BeAg2SnO4 (I-4)

BeAg2SnO4 was derived from BeAg2GeO4 (I-4) by replacing Ge by Sn.

Structure relaxed by r2SCAN in our DFT code. Also run on that structure: the hybrid HSE06 (our DFT code). Relaxed separately: PBEsol (our DFT code) and the machine-learned potential MACE-MPA-0.

Computing times, on virtual CPUs of a shared AMD EPYC server
Method | k-points | One run
r2SCAN (our DFT code) | 11×11×11 | 3.1 min on 1 CPU
r2SCAN (VASP) | 11×11×11 | not given
PBEsol (our DFT code) | 11×11×11 | 2 min on 1 CPU
v2-sregTM (VASP) | 11×11×11 | not given
HSE06 (our DFT code) | 10×10×10 | 67 s on 12 CPUs
MACE-MPA-0 | n/a | under 1 s on 1 CPU
One run is the wall time to compute the 8-atom cell from scratch, at fixed geometry with those k-points, plus any analysis of its bands, orbitals and charges, which differs between methods.

The density of states is a broadened average over interpolated bands, and can be 20% or more from the value at the Fermi level itself.

data_BeAg2SnO4
_symmetry_space_group_name_H-M 'I-4'
_symmetry_Int_Tables_number 82
_cell_length_a 5.052
_cell_length_b 5.052
_cell_length_c 8.109
_cell_angle_alpha 90
_cell_angle_beta 90
_cell_angle_gamma 90
loop_
_atom_site_label
_atom_site_fract_x
_atom_site_fract_y
_atom_site_fract_z
Be1 0 0 0.5
O1 0.1561 0.223 0.3886
Sn1 0 0.5 0.25
Ag1 0 0 0
Ag2 0.5 0 0.25

Band gap (eV): r2SCAN gives 0.34, HSE06 gives 1.45, PBEsol gives 0.00
Formation energy (eV/atom): r2SCAN gives −1.328, PBEsol gives −1.189, MACE-MPA-0 gives −1.327
Volume per atom (Å³): r2SCAN gives 12.94, PBEsol gives 12.78, MACE-MPA-0 gives 13.48
Bulk modulus (GPa): MACE-MPA-0 gives 93
Density of states at E_F (states/eV per atom): PBEsol gives 0.34

In r2SCAN the gap is indirect; the valence edge is mainly Ag d and O p.

At 0 K, MACE-MPA-0 finds no imaginary vibration in a supercell of 64 atoms.